Cubic ScPb2TaSe6 from first principles

ScPb2TaSe6 was built from ScPb2TaO6 (Fm-3m) by replacing O by Se.

Method
GPAW relaxed the cell in PBE, with GPAW's PBE PAW data sets, plane waves to 800 eV, Gaussian smearing of 0.02 eV. A copy was also relaxed with the machine-learned potential SevenNet-l3i5 and PBEsol (VASP).

Computing times, on virtual CPUs of a shared server
Method | k-points | One run
PBE (GPAW) | 5×5×5 | 4.5 min on 2 CPUs
PBEsol (VASP) | 5×5×5 | not given
r2SCAN (VASP) | 5×5×5 | not given
SevenNet-l3i5 | n/a | under 1 s on 1 CPU
One run is the wall time to compute the 10-atom cell from scratch, at fixed geometry with those k-points, plus any analysis of its bands, orbitals and charges, which differs between methods.

A machine-learned potential finds that this structure, once disturbed, distorts and gains at least 208 meV per atom.

Structure
Cubic, Fm-3m (No. 225), with a = 10.273 Å
Se 24e (0, 0, 0.2535)
Sc 4a (0, 0, 0)
Ta 4b (0, 0, 1/2)
Pb 8c (1/4, 1/4, 1/4)

Sc has 6 Se at 2.60 Å; Ta has 6 Se at 2.53 Å.

Stability
At 0 K, PBE finds it unstable, with imaginary vibration at the zone centre (down to 117i cm⁻¹).

Properties
Method | Formation energy (eV/atom) | Volume per atom (Å³) | Highest TO phonon at Γ (cm⁻¹)
PBE | −0.582 | 27.10 | 273
SevenNet-l3i5 | −0.651 | 27.46 | 282
PBEsol | −0.561 | 25.89 | 286

It has no band gap in PBE.